Relaxed structures: Ge5Si3

In Ge5Si3, one Ge atom in 20 (next to 4 Ge) was replaced by Ga or As. All runs used one cell of 32 atoms, in which the atoms and the lattice relaxed.

Ga substituting for Ge (next to 4 Ge) in Ge5Si3 (Pmm2), 1 in 20, relaxed in r2SCAN (VASP):
{"group": "Fmm2", "cell": {"a": 15.756, "b": 15.759, "c": 11.158}, "sites": [["Ga", "4a", 0, 0, 0.3742], ["Ge", "4a", 0, 0, 0.8749], ["Ge", "8c", 0, 0.1262, 0.2492], ["Ge", "8c", 0, 0.1268, 0.7482], ["Ge", "8d", 0.1236, 0, 0.5037], ["Ge", "8d", 0.1247, 0, 0.0047], ["Ge", "8d", 0.2496, 0, 0.3763], ["Ge", "16e", 0.125, 0.2495, 0.4983], ["Ge", "16e", 0.2495, 0.127, 0.2489], ["Si", "8b", 0.25, 0.25, 0.375], ["Si", "8c", 0, 0.2497, 0.3738], ["Si", "16e", 0.1242, 0.1268, 0.125], ["Si", "16e", 0.1256, 0.1253, 0.625]]}

Ga substituting for Ge (next to 4 Ge) in Ge5Si3 (Pmm2), 1 in 20, relaxed in PBEsol (GPAW):
{"group": "Fmm2", "cell": {"a": 15.795, "b": 15.799, "c": 11.187}, "sites": [["Ga", "4a", 0, 0, 0.3741], ["Ge", "4a", 0, 0, 0.8748], ["Ge", "8c", 0, 0.1263, 0.2491], ["Ge", "8c", 0, 0.1268, 0.7482], ["Ge", "8d", 0.1237, 0, 0.5037], ["Ge", "8d", 0.1247, 0, 0.0047], ["Ge", "8d", 0.2497, 0, 0.3764], ["Ge", "16e", 0.125, 0.2494, 0.4983], ["Ge", "16e", 0.2495, 0.1269, 0.249], ["Si", "8b", 0.25, 0.25, 0.375], ["Si", "8c", 0, 0.2498, 0.3737], ["Si", "16e", 0.1243, 0.1269, 0.1249], ["Si", "16e", 0.1257, 0.1254, 0.6251]]}

As substituting for Ge (next to 4 Ge) in Ge5Si3 (Pmm2), 1 in 20, relaxed in r2SCAN (VASP):
{"group": "Fmm2", "cell": {"a": 15.741, "b": 15.802, "c": 11.163}, "sites": [["As", "4a", 0, 0, 0.3748], ["Ge", "4a", 0, 0, 0.8746], ["Ge", "8c", 0, 0.1275, 0.7491], ["Ge", "8c", 0, 0.1301, 0.2464], ["Ge", "8d", 0.1252, 0, 0.0042], ["Ge", "8d", 0.1272, 0, 0.5072], ["Ge", "8d", 0.2499, 0, 0.8734], ["Ge", "16e", 0.1252, 0.2497, 0.999], ["Ge", "16e", 0.2497, 0.1273, 0.7484], ["Si", "8b", 0.25, 0.25, 0.3746], ["Si", "8c", 0, 0.2496, 0.8764], ["Si", "16e", 0.1244, 0.1271, 0.6251], ["Si", "16e", 0.1258, 0.1256, 0.1245]]}

As substituting for Ge (next to 4 Ge) in Ge5Si3 (Pmm2), 1 in 20, relaxed in PBEsol (GPAW):
{"group": "Fmm2", "cell": {"a": 15.784, "b": 15.829, "c": 11.188}, "sites": [["As", "4a", 0, 0, 0.3748], ["Ge", "4a", 0, 0, 0.8747], ["Ge", "8c", 0, 0.1275, 0.7492], ["Ge", "8c", 0, 0.1298, 0.2464], ["Ge", "8d", 0.1252, 0, 0.004], ["Ge", "8d", 0.1272, 0, 0.5069], ["Ge", "8d", 0.2498, 0, 0.8733], ["Ge", "16e", 0.1252, 0.2496, 0.999], ["Ge", "16e", 0.2496, 0.1272, 0.7483], ["Si", "8b", 0.25, 0.25, 0.3747], ["Si", "8c", 0, 0.2497, 0.8767], ["Si", "16e", 0.1243, 0.1271, 0.6251], ["Si", "16e", 0.1259, 0.1255, 0.1246]]}
